Relaxed structures: Co2AlO4

One point defect at a time was put into Co2AlO4: O vacancy (next to 2 Al and 2 Co); Co-on-Al antisite. The perfect cell has 28 atoms. Its lattice was held, and the atoms relaxed.

A neutral O vacancy (next to 2 Al and 2 Co) in Co2AlO4 (Imma), 28-atom cell, spin-polarized, relaxed in PBE (VASP):
27
Lattice="-5.7357 0 0 0 -5.755 0 0 0 8.1346" pbc="T T T"
Co 0 -5.75 0.009
Co 0 -2.857 0.009
O -4.431 -4.322 0.15
O -1.305 -4.322 0.15
Co -2.868 -1.374 1.08
O 0 -5.553 1.944
Al -4.363 -4.226 2.037
Al -1.372 -4.226 2.037
O 0 -2.973 1.955
O -2.868 -3.103 2.103
Co 0 -1.37 3.094
O -4.162 -4.371 3.881
O -1.574 -4.371 3.881
Co -2.868 -0.068 3.917
Co -2.868 -2.927 4.061
O -4.154 -1.477 4.177
O -1.581 -1.477 4.177
Co 0 -4.338 5.067
O -2.868 -2.736 6.011
Al -4.286 -1.436 6.111
Al -1.449 -1.436 6.111
O -2.868 -0.191 6.062
O 0 -2.714 6.191
O 0 -0.175 6.195
Co -2.868 -4.343 7.119
O -4.433 -1.422 8.051
O -1.303 -1.422 8.051

A neutral Co-on-Al antisite in Co2AlO4 (Imma), 28-atom cell, spin-polarized, relaxed in PBE (VASP):
{"group": "P2/m", "cell": {"a": 5.736, "b": 5.755, "c": 8.135, "beta": 90.0}, "sites": [["Al", "1b", 0, 0.5, 0], ["Al", "1c", 0, 0, 0.5], ["Al", "1g", 0.5, 0, 0.5], ["Co", "1e", 0.5, 0.5, 0], ["Co", "2m", 0.2509, 0, 0.8756], ["Co", "2n", 0.2526, 0.5, 0.6271], ["Co", "4o", 0.2489, 0.25, 0.2499], ["O", "2m", 0.023, 0, 0.2646], ["O", "2m", 0.4751, 0, 0.2643], ["O", "2n", 0.0226, 0.5, 0.2347], ["O", "2n", 0.4709, 0.5, 0.236], ["O", "4o", 0.2472, 0.2764, 0.0123], ["O", "4o", 0.2502, 0.2215, 0.4899]]}
